Relaxed structures: Cd2As2O7

A uniaxial stress strained Cd2As2O7 along [001]. Positive strain is tensile. The atoms and the rest of the lattice relaxed, so that the only stress is the imposed one.

Cd2As2O7 (C2/m), -1.2% uniaxial strain along [001], relaxed in PBEsol (VASP):
{"group": "C2/m", "cell": {"a": 7.006, "b": 9.156, "c": 4.847, "beta": 101.56}, "sites": [["As", "4i", 0.2293, 0, 0.9082], ["Cd", "4h", 0, 0.3033, 0.5], ["O", "2a", 0, 0, 0], ["O", "4i", 0.11, 0.5, 0.78], ["O", "8j", 0.2365, 0.1561, 0.721]]}

Cd2As2O7 (C2/m), -2.4% uniaxial strain along [001], relaxed in PBEsol (VASP):
{"group": "C2/m", "cell": {"a": 7.031, "b": 9.215, "c": 4.788, "beta": 101.59}, "sites": [["As", "4i", 0.2284, 0, 0.9072], ["Cd", "4h", 0, 0.3032, 0.5], ["O", "2a", 0, 0, 0], ["O", "4i", 0.1103, 0.5, 0.7784], ["O", "8j", 0.2356, 0.1555, 0.7191]]}

Cd2As2O7 (C2/m), -3.6% uniaxial strain along [001], relaxed in PBEsol (VASP):
{"group": "C2/m", "cell": {"a": 7.055, "b": 9.275, "c": 4.729, "beta": 101.61}, "sites": [["As", "4i", 0.2276, 0, 0.906], ["Cd", "4h", 0, 0.3031, 0.5], ["O", "2a", 0, 0, 0], ["O", "4i", 0.1105, 0.5, 0.777], ["O", "8j", 0.2347, 0.1549, 0.7171]]}

Cd2As2O7 (C2/m), -3.6% uniaxial strain along [001], other dimensions held, relaxed in PBEsol (VASP):
{"group": "C2/m", "cell": {"a": 6.973, "b": 9.098, "c": 4.73, "beta": 101.15}, "sites": [["As", "4i", 0.2312, 0, 0.9102], ["Cd", "4h", 0, 0.2999, 0.5], ["O", "2a", 0, 0, 0], ["O", "4i", 0.1086, 0.5, 0.7733], ["O", "8j", 0.2385, 0.1578, 0.7228]]}
